Relaxed structures: NiCu

The amount of Au in NiCu was varied, by putting it in place of one Cu atom in cells of 32, 16 and 8 atoms. In each cell the atoms and the lattice relaxed.

Au substituting for Cu in NiCu (R-3m), 6.25% Au, spin-polarized, relaxed in PBEsol (VASP):
{"group": "R-3m", "cell": {"a": 9.951, "c": 12.286}, "sites": [["Au", "3a", 0, 0, 0], ["Cu", "9e", 0, 0.5, 0], ["Cu", "18f", 0, 0.2558, 0], ["Cu", "18h", 0.0829, 0.1658, 0.6661], ["Ni", "3b", 0, 0, 0.5], ["Ni", "9d", 0, 0.5, 0.5], ["Ni", "18g", 0, 0.2488, 0.5], ["Ni", "18h", 0.0853, 0.1706, 0.1701]]}

Au substituting for Cu in NiCu (R-3m), 12.5% Au, spin-polarized, relaxed in PBEsol (VASP):
{"group": "R-3m", "cell": {"a": 5.015, "c": 24.656}, "sites": [["Au", "3a", 0, 0, 0], ["Cu", "3b", 0, 0, 0.5], ["Cu", "9d", 0, 0.5, 0.5], ["Cu", "9e", 0, 0.5, 0], ["Ni", "6c", 0, 0, 0.2494], ["Ni", "18h", 0.0057, 0.5029, 0.2479]]}

Au substituting for Cu in NiCu (R-3m), 25% Au, spin-polarized, relaxed in PBEsol (VASP):
{"group": "R-3m", "cell": {"a": 5.074, "c": 12.49}, "sites": [["Au", "3a", 0, 0, 0], ["Cu", "9e", 0, 0.5, 0], ["Ni", "3b", 0, 0, 0.5], ["Ni", "9d", 0, 0.5, 0.5]]}
